Hexagonal CuZrSn from first principles

This crystal was derived from CuTiSn (P63mc) by replacing Ti by Zr.

Structure relaxed by r2SCAN in our DFT code. Relaxed separately: PBEsol (our DFT code).

Computing times, on virtual CPUs of a shared AMD EPYC server
Method | k-points | One run
r2SCAN (our DFT code) | 11×11×7 | 56 s on 1 CPU
PBEsol (our DFT code) | 11×11×7 | 41 s on 1 CPU
TM (VASP) | 11×11×7 | not given
SCAN (VASP) | 11×11×7 | not given
HSE06 (our DFT code) | 9×9×6 | 83 s on 8 CPUs
HISS (our DFT code) | 9×9×6 | 64 s on 8 CPUs
One run is the wall time to compute the 6-atom cell from scratch, at fixed geometry with those k-points, plus any analysis of its bands, orbitals and charges, which differs between methods.

The plasma energy is the unscreened one, from the bands' slopes on the Fermi surface, which was sampled on a fine grid of its own, and not on the k-mesh. It is not the plasmon's energy, which is shifted by transitions between bands. Among metals that have been measured, Drude fits to optical data mostly come within 10% of such values for simple and noble metals. They are up to about 40% lower for transition metals and their compounds, and lower still for strongly correlated ones. The mean over directions is a root mean square, and can be far from the value in any one direction: here the values in the basal plane and along c differ by a factor of up to 2.3. The resistivity is only the part that phonons cause in a perfect, ordered crystal, by the Boltzmann equation with harmonic phonons and no thermal expansion. In tests, half of 74 compounds measured 1.1 to 2 times r2SCAN's value, or 1.2 to 2.1 times PBEsol's, in part from their defects. A quarter measured more, carbides often several times as much, and a few about a third less than was computed. The mean over directions is the inverse of the mean conductivity, and is near a polycrystal's value.

The crystal is hexagonal (P63mc). Its primitive cell in extended XYZ format, in Å:
6
Lattice="4.4512 0 0 -2.2256 3.8548 0 0 0 6.5648" pbc="T T T"
Zr 0 0 0.066
Zr 0 0 3.348
Cu 0 2.57 1.29
Cu 2.226 1.285 4.572
Sn 0 2.57 5.038
Sn 2.226 1.285 1.756

Formation energy (eV/atom): r2SCAN gives −0.429, PBEsol gives −0.454
Volume per atom (Å³): r2SCAN gives 18.77, PBEsol gives 18.26
Resistivity from phonons at 300 K (mean over directions), in μΩ cm: r2SCAN gives 46.4, PBEsol gives 48.7
Drude plasma energy (mean over directions), in eV: r2SCAN gives 2.84, PBEsol gives 2.75

It has no band gap in r2SCAN, and the states at the Fermi level are mainly Zr d. It has none in HSE06 or HISS either.

At 0 K, r2SCAN finds no imaginary vibration in a supercell of 192 atoms.